Trigonal Na4Co3IrTe8 from first principles

Na4Co3IrTe8 was built from AgIrTe2 (R-3m) by replacing 75% of the Ir by Co in an ordered pattern, then replacing Ag by Na.

Our DFT code relaxed the cell in r2SCAN, with our DFT code's soft PAW datasets, plane waves to 500 eV, Gaussian smearing of 0.1 eV. A copy was also relaxed with PBEsol (our DFT code) and the machine-learned potential SevenNet-l3i5.

Computing times, on virtual CPUs of a shared AMD EPYC server
Method | k-points | One run
r2SCAN (our DFT code) | 5×5×5 | 97 s on 2 CPUs
r2SCAN (VASP) | 5×5×5 | not given
PBEsol (our DFT code) | 5×5×5 | 79 s on 1 CPU
r2SCAN-L (VASP) | 5×5×5 | not given
r2SCAN+rVV10 (our DFT code) | 5×5×5 | 50 s on 2 CPUs
HSE06 (our DFT code) | 5×5×5 | 54 s on 16 CPUs
SevenNet-l3i5 | n/a | under 1 s on 1 CPU
PBEsol+DMFT (w2dynamics) | 6×6×6 | not given
One run is the wall time to compute the 16-atom cell from scratch, at fixed geometry with those k-points, plus any analysis of its bands, orbitals and charges, which differs between methods. DMFT's k-points and times are for primitive cells, which can have fewer atoms, and one run covers its bands and all the iterations of its loop.

A machine-learned potential finds that this structure, once disturbed, distorts and gains at least 122 meV per atom. The properties listed below are for a state with no moment on Co. The density of states is a broadened average over interpolated bands, and can be 20% or more from the value at the Fermi level itself.

The crystal is trigonal (R-3m). Its primitive cell in POSCAR format:
Na4Co3IrTe8
1.0
-7.8263 0 0
3.9132 -6.7778 0
3.9132 2.2593 8.5735
Na Te Co Ir
4 8 3 1
Direct
0 0 0
0 0.5 0
0.5 0 0
0.5 0.5 0
0.2276 0.1078 0.3473
0.2276 0.6198 0.3473
0.7328 0.1164 0.3492
0.7395 0.6198 0.3473
0.2605 0.3802 0.6527
0.2672 0.8836 0.6508
0.7724 0.3802 0.6527
0.7724 0.8922 0.6527
0 0 0.5
0 0.5 0.5
0.5 0 0.5
0.5 0.5 0.5

At 0 K, PBEsol finds it unstable, with imaginary vibration at the zone centre (down to 59i cm⁻¹).

Property | r2SCAN | PBEsol | SevenNet-l3i5
Formation energy (eV/atom) | −0.301 | −0.258 | −0.281
Volume per atom (Å³) | 28.42 | 27.56 | 28.32
Density of states within 0.4 eV of E_F (states/eV per atom) | 0.26 | 0.42 | n/a
Highest phonon at Γ (cm⁻¹) | n/a | 248 | 216

It has no band gap in r2SCAN, and the states at the Fermi level are mainly Te p and Co d. Dynamical mean-field theory (PBEsol+DMFT in w2dynamics; U = 7.3 eV and J = 0.88 eV on Co d; a static U of 2 eV on Te p) describes the paramagnet at 600 K. Such results depend on U and J, and some true Mott insulators stay metals. The paramagnet is a Fermi liquid. It has a mass enhancement of 1.1 and no large unscreened d moment.